Relaxed structures: PdNiCuSn

In PdNiCuSn, every Sn atom was replaced by In or Sb. Each began in the structure of PdNiCuSn, and the atoms and the lattice relaxed within its symmetry.

PdNiCuSn (Pmmm), relaxed in LDA (our DFT code):
{"group": "Pmmm", "cell": {"a": 3.691, "b": 3.733, "c": 3.929}, "sites": [["Cu", "1d", 0.5, 0, 0.5], ["Ni", "1f", 0.5, 0.5, 0], ["Pd", "1g", 0, 0.5, 0.5], ["Sn", "1a", 0, 0, 0]]}

PdNiCuSn (Pmmm), relaxed in N12 (VASP):
{"group": "Pmmm", "cell": {"a": 3.753, "b": 3.757, "c": 4.008}, "sites": [["Cu", "1g", 0, 0.5, 0.5], ["Ni", "1f", 0.5, 0.5, 0], ["Pd", "1d", 0.5, 0, 0.5], ["Sn", "1a", 0, 0, 0]]}

PdNiCuIn (Pmmm), relaxed in PBEsol (VASP):
{"group": "Pmmm", "cell": {"a": 3.675, "b": 3.816, "c": 3.968}, "sites": [["Cu", "1g", 0, 0.5, 0.5], ["In", "1a", 0, 0, 0], ["Ni", "1f", 0.5, 0.5, 0], ["Pd", "1d", 0.5, 0, 0.5]]}

PdNiCuIn (Pmmm), relaxed in LDA (our DFT code):
{"group": "Pmmm", "cell": {"a": 3.639, "b": 3.764, "c": 3.924}, "sites": [["Cu", "1g", 0, 0.5, 0.5], ["In", "1a", 0, 0, 0], ["Ni", "1f", 0.5, 0.5, 0], ["Pd", "1d", 0.5, 0, 0.5]]}

PdNiCuIn (Pmmm), relaxed in N12 (VASP):
{"group": "Pmmm", "cell": {"a": 3.66, "b": 3.842, "c": 4.012}, "sites": [["Cu", "1g", 0, 0.5, 0.5], ["In", "1a", 0, 0, 0], ["Ni", "1f", 0.5, 0.5, 0], ["Pd", "1d", 0.5, 0, 0.5]]}

PdNiCuIn (Pmmm), relaxed in HSE06 (our DFT code):
{"group": "Pmmm", "cell": {"a": 3.637, "b": 3.888, "c": 4.038}, "sites": [["Cu", "1g", 0, 0.5, 0.5], ["In", "1a", 0, 0, 0], ["Ni", "1f", 0.5, 0.5, 0], ["Pd", "1d", 0.5, 0, 0.5]]}

PdNiCuSb (Pmmm), relaxed in PBEsol (VASP):
{"group": "Pmmm", "cell": {"a": 3.733, "b": 3.78, "c": 4.015}, "sites": [["Cu", "1d", 0.5, 0, 0.5], ["Ni", "1f", 0.5, 0.5, 0], ["Pd", "1g", 0, 0.5, 0.5], ["Sb", "1a", 0, 0, 0]]}

PdNiCuSb (Pmmm), relaxed in LDA (our DFT code):
{"group": "Pmmm", "cell": {"a": 3.682, "b": 3.749, "c": 3.983}, "sites": [["Cu", "1d", 0.5, 0, 0.5], ["Ni", "1f", 0.5, 0.5, 0], ["Pd", "1g", 0, 0.5, 0.5], ["Sb", "1a", 0, 0, 0]]}

PdNiCuSb (Pmmm), relaxed in N12 (VASP):
{"group": "Pmmm", "cell": {"a": 3.745, "b": 3.753, "c": 4.034}, "sites": [["Cu", "1d", 0.5, 0, 0.5], ["Ni", "1f", 0.5, 0.5, 0], ["Pd", "1g", 0, 0.5, 0.5], ["Sb", "1a", 0, 0, 0]]}

PdNiCuSb (Pmmm), relaxed in HSE06 (our DFT code):
{"group": "Pmmm", "cell": {"a": 3.647, "b": 3.842, "c": 4.124}, "sites": [["Cu", "1g", 0, 0.5, 0.5], ["Ni", "1f", 0.5, 0.5, 0], ["Pd", "1d", 0.5, 0, 0.5], ["Sb", "1a", 0, 0, 0]]}
